Orthorhombic Mg2Zn4S5Se from first principles

This crystal was built from Mg2Pb4S5Se (Pmm2; itself made from PbS by substitution) by replacing Pb by Zn.

Method
HSE06: hybrid DFT (our DFT code), gave the structure
r2SCAN: meta-GGA DFT (our DFT code), relaxed for itself
r2SCAN+SOC: meta-GGA DFT (our DFT code), relaxed for itself

Computing times, on virtual CPUs of a shared Intel Xeon server
Method | k-points | One run
HSE06 (our DFT code) | 7×5×3 | 2.5 min on 4 CPUs
r2SCAN (our DFT code) | 7×5×3 | 2.2 min on 1 CPU
r2SCAN+SOC (our DFT code) | 7×5×3 | 2.7 min on 2 CPUs
One run is the wall time to compute the 12-atom cell from scratch, at fixed geometry with those k-points, plus any analysis of its bands, orbitals and charges, which differs between methods.

A machine-learned potential finds that this structure, once disturbed, distorts and gains at least 175 meV per atom. The formation energy's elemental references include the S8 molecule.

Structure
The crystal is orthorhombic (Pmm2). Its primitive cell in POSCAR format:
Mg2Zn4S5Se
1.0
3.654 0 0
0 5.1599 0
0 0 10.9583
Mg S Se Zn
2 5 1 4
Direct
0 0 0.9894
0.5 0.5 0.5015
0 0.5 0.9951
0 0.5 0.3323
0.5 0 0.5024
0 0.5 0.6702
0.5 0 0.825
0.5 0 0.1707
0.5 0.5 0.1699
0 0 0.3424
0 0 0.6676
0.5 0.5 0.8336

Stability
At 0 K, PBEsol in our DFT code finds it unstable, with imaginary vibration at the zone centre (down to 79i cm⁻¹).

Properties
Property | HSE06 | r2SCAN | r2SCAN+SOC
Band gap (eV) | 1.11 | 0.64 | 0.64
Formation energy (eV/atom) | −0.929 | −0.974 | −0.974
Volume per atom (Å³) | 17.22 | 17.15 | 17.15
Harmonic-mean electron mass (m_e) | n/a | 0.293 | n/a

In HSE06 the gap is indirect. PBEsol in our DFT code disagrees on the band gap, giving 0.12 eV. BEEF-vdW typically makes a semiconductor's gap 0.9 eV too narrow. BEEF-vdW in the program VASP disagrees on the band gap, giving 0.24 eV. Hartree-Fock in our DFT code has no result, as its relaxation didn't settle in 14 steps.